Relaxed structures: CuInO3

In CuInO3, every Cu atom was replaced by Mn or Ag. Each began in the structure of CuInO3, and the atoms and the lattice relaxed within its symmetry.

AgInO3 (R3m), held on the lattice of CuInO3, relaxed in PBEsol (VASP):
{"group": "R3m", "cell": {"a": 3.401, "c": 16.937}, "sites": [["Ag", "3a", 0, 0, 0.002], ["In", "3a", 0, 0, 0.4969], ["O", "3a", 0, 0, 0.1165], ["O", "3a", 0, 0, 0.3473], ["O", "3a", 0, 0, 0.8868]]}
